Relaxed structures: K2PbSn2Se4

In K2PbSn2Se4, one Sn atom in 12 was replaced by Ge or Sb. All runs used one cell of 54 atoms, in which the atoms and the lattice relaxed.

K2PbSn2Se4 (C2/m), relaxed in r2SCAN:
{"group": "C2/m", "cell": {"a": 17.728, "b": 4.195, "c": 8.626, "beta": 118.74}, "sites": [["K", "4i", 0.1131, 0, 0.5346], ["Pb", "2a", 0, 0, 0], ["Se", "4i", 0.0427, 0.5, 0.7834], ["Se", "4i", 0.1928, 0, 0.2628], ["Sn", "4i", 0.1995, 0.5, 0.0574]]}

K2PbSn2Se4 (C2/m), relaxed in r2SCAN+rVV10:
{"group": "C2/m", "cell": {"a": 17.525, "b": 4.16, "c": 8.553, "beta": 119.01}, "sites": [["K", "4i", 0.112, 0, 0.5342], ["Pb", "2a", 0, 0, 0], ["Se", "4i", 0.0423, 0.5, 0.7812], ["Se", "4i", 0.1948, 0, 0.2676], ["Sn", "4i", 0.2009, 0.5, 0.059]]}

Ge substituting for Sn in K2PbSn2Se4 (C2/m), 1 in 12, relaxed in r2SCAN:
54
Lattice="4.7437 -6.269 7.5217 -4.7437 -6.269 -7.5217 12.9205 -6.269 -7.6578" pbc="T T T"
K 8.025 -12.538 -11.057
Se 10.55 -14.503 -9.566
Se 10.55 -10.573 -9.566
Se 1.744 -8.358 -9.558
Se 5.742 -10.457 -9.256
Ge 9.666 -12.538 -8.076
Sn 9.635 -8.376 -8.079
Pb 12.9 -14.609 -7.649
Pb 12.9 -10.467 -7.649
Pb 4.108 -8.368 -7.596
Pb 12.911 -6.269 -7.648
Sn 7.435 -14.576 -7.222
Sn 7.435 -10.5 -7.222
Sn 7.402 -6.269 -7.205
Sn -1.461 -8.363 -7.103
Se 11.152 -12.538 -6.096
Se 11.273 -16.716 -6.007
Se 11.273 -8.36 -6.007
Se 2.459 -10.446 -5.94
Se 2.473 -6.269 -5.938
Se 6.459 -8.384 -5.651
Se 6.432 -12.538 -5.627
Se -2.416 -6.269 -5.542
K 8.995 -14.636 -4.119
K 8.995 -10.44 -4.119
K 9.03 -6.269 -4.118
K 0.161 -8.351 -4.011
K 0.161 -4.187 -4.011
K 12.706 -14.629 -3.62
K 12.706 -10.447 -3.62
K 3.924 -8.359 -3.566
K 3.924 -4.179 -3.566
K 3.912 -12.538 -3.545
Se 15.338 -12.538 -2.119
Se 6.487 -10.449 -2.036
Se 6.491 -6.269 -2.044
Se 10.481 -12.538 -1.741
Se 10.486 -8.35 -1.735
Se 1.624 -10.439 -1.644
Se 1.652 -6.269 -1.636
Se 1.624 -2.099 -1.644
Sn 14.379 -10.431 -0.557
Sn 5.54 -12.538 -0.462
Sn 5.535 -8.359 -0.473
Sn 5.535 -4.179 -0.473
Pb 8.852 -10.439 -0.074
Pb 8.833 -6.269 -0.074
Sn 3.282 -10.444 0.418
Sn 3.296 -6.269 0.432
Se 7.202 -8.361 1.581
Se 11.202 -10.423 1.871
Se 2.328 -8.361 1.994
Se 2.328 -4.177 1.994
K 4.951 -6.269 3.488

Ge substituting for Sn in K2PbSn2Se4 (C2/m), 1 in 12, relaxed in PBEsol:
54
Lattice="4.7118 -6.2013 7.4512 -4.7118 -6.2013 -7.4512 12.7392 -6.2013 -7.5266" pbc="T T T"
K 7.874 -12.403 -10.891
Se 1.699 -8.266 -9.461
Se 10.395 -14.342 -9.443
Se 10.395 -10.463 -9.443
Se 5.628 -10.344 -9.154
Ge 9.508 -12.403 -7.946
Sn 9.495 -8.285 -7.946
Pb 12.717 -14.449 -7.517
Pb 4.017 -12.403 -7.49
Pb 12.717 -10.356 -7.517
Pb 4.036 -8.278 -7.493
Pb 12.731 -6.201 -7.521
Sn 7.329 -14.41 -7.128
Sn 7.329 -10.395 -7.128
Sn 7.29 -6.201 -7.11
Sn -1.47 -8.273 -7.039
Se 10.993 -12.403 -5.964
Se 11.134 -16.537 -5.875
Se 11.134 -8.268 -5.875
Se 2.424 -10.333 -5.833
Se 2.44 -6.201 -5.831
Se 6.329 -12.403 -5.514
Se 6.361 -8.299 -5.544
Se -2.415 -6.201 -5.465
K 8.882 -14.48 -4.061
K 8.882 -10.325 -4.061
K 8.914 -6.201 -4.062
K 0.154 -8.261 -3.986
K 0.154 -4.141 -3.986
K 12.53 -14.468 -3.515
K 3.843 -12.403 -3.464
K 12.53 -10.337 -3.515
K 3.86 -8.268 -3.491
K 3.86 -4.134 -3.491
Se 15.154 -12.403 -2.072
Se 6.411 -10.338 -2.01
Se 6.415 -6.201 -2.018
Se 10.331 -12.403 -1.71
Se 10.34 -8.26 -1.703
Se 1.582 -10.324 -1.647
Se 1.614 -6.201 -1.641
Se 1.582 -2.079 -1.647
Sn 14.207 -10.318 -0.495
Sn 5.474 -12.403 -0.422
Sn 5.469 -8.269 -0.434
Sn 5.469 -4.134 -0.434
Pb 8.748 -10.326 -0.042
Sn 3.242 -10.331 0.412
Sn 3.258 -6.201 0.424
Se 7.136 -8.271 1.618
Se 11.073 -10.305 1.907
Se 2.297 -8.269 2
Se 2.297 -4.134 2
K 4.914 -6.201 3.439

Ge substituting for Sn in K2PbSn2Se4 (C2/m), 1 in 12, relaxed in r2SCAN+rVV10:
54
Lattice="4.6732 -6.2174 7.4265 -4.6732 -6.2174 -7.4265 12.8022 -6.2174 -7.6073" pbc="T T T"
K 7.94 -12.435 -10.964
Se 10.452 -14.386 -9.525
Se 10.452 -10.484 -9.525
Se 1.739 -8.289 -9.491
Se 5.705 -10.371 -9.185
Ge 9.563 -12.435 -8.026
Sn 9.539 -8.306 -8.03
Pb 12.783 -14.489 -7.598
Pb 12.783 -10.381 -7.598
Pb 12.795 -6.217 -7.598
Pb 4.083 -8.299 -7.521
Sn 7.393 -14.452 -7.153
Sn 7.393 -10.417 -7.153
Sn 7.355 -6.217 -7.135
Sn -1.411 -8.294 -7.008
Se 11.166 -16.581 -5.955
Se 11.038 -12.435 -6.042
Se 11.166 -8.289 -5.955
Se 2.443 -10.36 -5.862
Se 2.454 -6.217 -5.86
Se 6.418 -8.317 -5.572
Se 6.391 -12.435 -5.547
Se -2.367 -6.217 -5.439
K 8.928 -14.517 -4.095
K 8.928 -10.353 -4.095
K 8.956 -6.217 -4.099
K 0.191 -8.283 -3.968
K 0.191 -4.152 -3.968
K 12.56 -14.504 -3.618
K 12.56 -10.365 -3.618
K 3.861 -12.435 -3.516
K 3.875 -8.29 -3.535
K 3.875 -4.145 -3.535
Se 15.168 -12.435 -2.176
Se 6.412 -10.363 -2.064
Se 6.416 -6.217 -2.071
Se 10.372 -12.435 -1.765
Se 10.378 -8.281 -1.759
Se 1.618 -10.352 -1.646
Se 1.645 -6.217 -1.639
Se 1.618 -2.083 -1.646
Sn 14.213 -10.346 -0.603
Sn 5.466 -12.435 -0.482
Sn 5.461 -8.291 -0.491
Sn 5.461 -4.144 -0.491
Pb 8.757 -10.353 -0.095
Pb 8.738 -6.217 -0.095
Sn 3.262 -10.359 0.419
Sn 3.276 -6.217 0.432
Se 7.116 -8.293 1.565
Se 11.091 -10.335 1.855
Se 2.31 -8.293 2.004
Se 2.31 -4.142 2.004
K 4.91 -6.217 3.437

Sb substituting for Sn in K2PbSn2Se4 (C2/m), 1 in 12, relaxed in r2SCAN:
54
Lattice="4.7655 -6.3533 7.5347 -4.7655 -6.3533 -7.5347 12.9009 -6.3533 -7.6211" pbc="T T T"
Pb 8.131 -12.707 -15.128
K 7.881 -12.707 -11.137
Se 10.559 -15.001 -9.616
Se 10.559 -10.412 -9.616
Se 1.713 -8.464 -9.521
Se 5.696 -10.6 -9.236
Sb 9.753 -12.707 -8.224
Sn 9.588 -8.398 -8.025
Pb 4.095 -8.482 -7.582
Sn 7.384 -14.769 -7.181
Sn 7.384 -10.645 -7.181
Sn -1.478 -8.469 -7.078
Sn 7.316 -6.353 -7.093
Se 11.281 -16.952 -5.98
Se 11.13 -12.707 -6.036
Se 11.281 -8.461 -5.98
Se 2.442 -10.591 -5.922
Se 2.466 -6.353 -5.922
Se 6.43 -12.707 -5.633
Se 6.441 -8.546 -5.636
Se -2.442 -6.353 -5.53
K 8.968 -14.831 -4.086
K 8.968 -10.582 -4.086
K 8.983 -6.353 -4.07
K 0.218 -8.466 -4.044
K 0.218 -4.241 -4.044
K 12.692 -14.844 -3.554
K 12.692 -10.569 -3.554
K 3.93 -12.707 -3.533
K 3.935 -8.469 -3.539
K 3.935 -4.237 -3.539
Se 15.328 -12.707 -2.056
Se 6.479 -10.596 -1.987
Se 6.474 -6.353 -1.995
Se 10.482 -12.707 -1.689
Se 10.461 -8.46 -1.701
Se 1.619 -6.353 -1.652
Se 1.64 -10.583 -1.619
Se 1.64 -2.124 -1.619
Sn 14.353 -10.662 -0.491
Sn 5.551 -12.707 -0.425
Sn 5.537 -8.472 -0.434
Sn 5.537 -4.234 -0.434
Pb 8.861 -10.578 -0.048
Pb 0.017 -8.518 -0.025
Pb 8.835 -6.353 -0.045
Pb 0.017 -4.188 -0.025
Sn 3.266 -6.353 0.419
Sn 3.287 -10.591 0.456
Se 7.208 -8.469 1.613
Se 11.207 -10.514 1.899
Se 2.301 -8.459 1.973
Se 2.301 -4.247 1.973
K 4.947 -6.353 3.494

Sb substituting for Sn in K2PbSn2Se4 (C2/m), 1 in 12, relaxed in PBEsol:
54
Lattice="4.7583 -6.2668 7.4495 -4.7583 -6.2668 -7.4495 12.7632 -6.2668 -7.4602" pbc="T T T"
Pb 8.004 -12.534 -14.897
K 7.777 -12.534 -10.935
Se 10.435 -14.688 -9.439
Se 10.435 -10.379 -9.439
Se 1.669 -8.356 -9.413
Se 5.592 -10.448 -9.113
Sb 9.589 -12.534 -7.974
Sn 9.488 -8.308 -7.859
Pb 4.008 -8.36 -7.465
Sn 7.269 -14.599 -7.06
Sn 7.269 -10.468 -7.06
Sn -1.496 -8.349 -7.017
Sn 7.229 -6.267 -7.031
Se 11.076 -12.534 -5.851
Se 11.173 -16.713 -5.818
Se 2.428 -10.444 -5.8
Se 11.173 -8.354 -5.818
Se 2.434 -6.267 -5.799
Se 6.345 -12.534 -5.499
Se 6.355 -8.395 -5.503
Se -2.447 -6.267 -5.455
K 8.898 -14.63 -4.021
K 8.898 -10.437 -4.021
K 0.199 -8.346 -4.012
K 8.9 -6.267 -4.016
K 0.199 -4.187 -4.012
K 12.57 -14.644 -3.424
K 3.865 -12.534 -3.446
K 12.57 -10.423 -3.424
K 3.867 -8.353 -3.445
K 3.867 -4.18 -3.445
Se 15.202 -12.534 -1.989
Se 6.427 -10.444 -1.963
Se 6.423 -6.267 -1.967
Se 10.355 -12.534 -1.676
Se 10.35 -8.352 -1.664
Se 1.592 -10.44 -1.631
Se 1.589 -6.267 -1.641
Se 1.592 -2.093 -1.631
Sn 5.505 -12.534 -0.392
Sn 14.247 -10.492 -0.41
Sn 5.496 -8.353 -0.39
Sn 5.496 -4.18 -0.39
Pb 8.766 -10.44 -0.016
Pb 0.033 -8.391 -0.008
Pb 8.76 -6.267 -0.007
Pb 0.033 -4.142 -0.008
Sn 3.263 -10.451 0.432
Sn 3.249 -6.267 0.424
Se 7.186 -8.357 1.649
Se 11.114 -10.405 1.946
Se 2.297 -8.358 1.99
Se 2.297 -4.175 1.99
K 4.939 -6.267 3.442

Sb substituting for Sn in K2PbSn2Se4 (C2/m), 1 in 12, relaxed in r2SCAN+rVV10:
54
Lattice="4.6873 -6.2992 7.4367 -4.6873 -6.2992 -7.4367 12.7745 -6.2992 -7.5761" pbc="T T T"
Pb 8.081 -12.598 -14.988
K 7.826 -12.598 -11.029
Se 10.449 -14.879 -9.585
Se 10.449 -10.318 -9.585
Se 1.709 -8.392 -9.459
Se 5.666 -10.509 -9.165
Sb 9.664 -12.598 -8.152
Sn 9.477 -8.327 -7.978
Pb 4.049 -12.598 -7.506
Pb 4.068 -8.41 -7.509
Sn 7.345 -14.642 -7.114
Sn 7.345 -10.555 -7.114
Sn -1.423 -8.397 -6.989
Sn 7.261 -6.299 -7.024
Se 11.033 -12.598 -5.951
Se 11.159 -16.807 -5.933
Se 11.159 -8.39 -5.933
Se 2.43 -10.502 -5.846
Se 2.45 -6.299 -5.848
Se 6.392 -12.598 -5.554
Se 6.397 -8.476 -5.556
Se -2.382 -6.299 -5.428
K 8.901 -14.706 -4.06
K 8.901 -10.491 -4.06
K 8.917 -6.299 -4.052
K 0.241 -8.395 -4.001
K 0.241 -4.203 -4.001
K 12.534 -14.707 -3.566
K 12.534 -10.49 -3.566
K 3.873 -12.598 -3.509
K 3.877 -8.398 -3.513
K 3.877 -4.201 -3.513
Se 15.136 -12.598 -2.118
Se 6.397 -10.505 -2.022
Se 6.396 -6.299 -2.03
Se 10.362 -12.598 -1.718
Se 10.353 -8.389 -1.728
Se 1.607 -6.299 -1.66
Se 1.625 -10.493 -1.626
Se 1.625 -2.106 -1.626
Sn 5.469 -12.598 -0.452
Sn 14.164 -10.571 -0.542
Sn 5.457 -8.399 -0.459
Sn 5.457 -4.2 -0.459
Pb 8.755 -10.488 -0.072
Pb 0.012 -8.44 -0.024
Pb 0.012 -4.159 -0.024
Sn 3.264 -10.501 0.448
Sn 3.243 -6.299 0.413
Se 7.117 -8.395 1.59
Se 11.085 -10.422 1.88
Se 2.283 -8.387 1.977
Se 2.283 -4.211 1.977
K 4.893 -6.299 3.442
